Crystal record: TaNbMo2C4 (Pmm2)

This crystal was built from TaNbMo2N4 (Pmm2; itself made from NbN by substitution) by replacing N by C.

The geometry is from PBEsol (VASP, 520 eV cutoff) under symmetry constraints. Values from the machine-learned potential PET-OMat-S follow a separate relaxation.

Computing times, on virtual CPUs of a shared server
Method | k-points | One run
PBEsol (VASP) | 14×7×8 | 4.1 min on 2 CPUs
PET-OMat-S | n/a | under 1 s on 1 CPU
One run is the wall time to compute the 8-atom cell from scratch, at fixed geometry with those k-points, plus any analysis of its bands, orbitals and charges, which differs between methods.

The density of states is a broadened average over interpolated bands, and can be 20% or more from the value at the Fermi level itself. The formation energy's elemental references include diamond-cubic C.

Orthorhombic, Pmm2 (No. 25), with a = 2.962 Å, b = 5.676 Å, c = 5.109 Å
C 2g (0, 0.250, 0.675), 2h (1/2, 0.250, 0.158)
Nb 1a (0, 0, 0.332)
Mo 1c (1/2, 0, 0.835), 1d (1/2, 1/2, 0.834)
Ta 1b (0, 1/2, 0.333)

Property | PBEsol | PET-OMat-S
Formation energy (eV/atom) | −0.214 | −0.219
Volume per atom (Å³) | 10.74 | 11.01
Bulk modulus (GPa) | n/a | 306
Density of states at E_F (states/eV per atom) | 0.61 | n/a

It has no band gap in PBEsol.

At 0 K, PET-OMat-S finds no imaginary vibration in a supercell of 32 atoms.